Zn3Al3Ga2 (R-3m)

Zn3Al3Ga2 was modelled from Zn3Ga5 (R-3m) by replacing 60% of the Ga by Al in an ordered pattern.

Our DFT code relaxed the cell in r2SCAN, with our DFT code's soft PAW datasets, plane waves to 500 eV, Gaussian smearing of 0.1 eV. A copy was also relaxed with the hybrid HSE06 (our DFT code), the machine-learned potential MACE-MPA-0 and the hybrid HISS (our DFT code).

Computing times, on virtual CPUs of a shared AMD EPYC server
Method | k-points | One run
r2SCAN (our DFT code) | 8×8×8 | 43 s on 1 CPU
r2SCAN (GPAW) | 8×8×8 | not given
r2SCAN+D3(BJ) (GPAW) | 8×8×8 | not given
HISS (our DFT code) | 7×7×7 | 32 s on 6 CPUs
HSE06 (our DFT code) | 7×7×7 | 32 s on 6 CPUs
MACE-MPA-0 | n/a | under 1 s on 1 CPU
One run is the wall time to compute the 8-atom cell from scratch, at fixed geometry with those k-points, plus any analysis of its bands, orbitals and charges, which differs between methods.

HSE06 tends to make a metal's bands too wide and its moments too large, so a GGA is often nearer to measurement. HISS tends to make a metal's bands too wide and its moments too large, so a GGA is often nearer to measurement. HISS is a doubly range-separated hybrid on PBE, with exact exchange only at middle range. The density of states is a broadened average over interpolated bands, and can be 20% or more from the value at the Fermi level itself. A review of the runs doubts the shear modulus from HISS (our DFT code), as the k-mesh, or the interpolation on it, may be too coarse.

Formation energy (eV/atom): r2SCAN gives 0.071, HSE06 gives 0.039, MACE-MPA-0 gives 0.030
Volume per atom (Å³): r2SCAN gives 15.76, HSE06 gives 16.21, MACE-MPA-0 gives 16.51, HISS gives 15.94
Bulk modulus (GPa): HSE06 gives 73, MACE-MPA-0 gives 64, HISS gives 78
Density of states within 0.4 eV of E_F (states/eV per atom): r2SCAN gives 0.30, HSE06 gives 0.29, HISS gives 0.27
Shear modulus (GPa): MACE-MPA-0 gives 11, HISS gives 44
Debye temperature from elasticity (K): MACE-MPA-0 gives 191, HISS gives 375

It has no band gap in r2SCAN. It has none in HISS or HSE06 either.

At 0 K, r2SCAN finds it unstable against strain, though HSE06 finds no imaginary vibration at the zone centre. In r2SCAN it is unstable against its elements.

data_Zn3Al3Ga2
_symmetry_space_group_name_H-M 'R-3m'
_symmetry_Int_Tables_number 166
_cell_length_a 5.812
_cell_length_b 5.812
_cell_length_c 12.928
_cell_angle_alpha 90
_cell_angle_beta 90
_cell_angle_gamma 120
loop_
_atom_site_label
_atom_site_fract_x
_atom_site_fract_y
_atom_site_fract_z
Zn1 0 0.5 0.5
Ga1 0 0 0
Ga2 0 0 0.5
Al1 0 0.5 0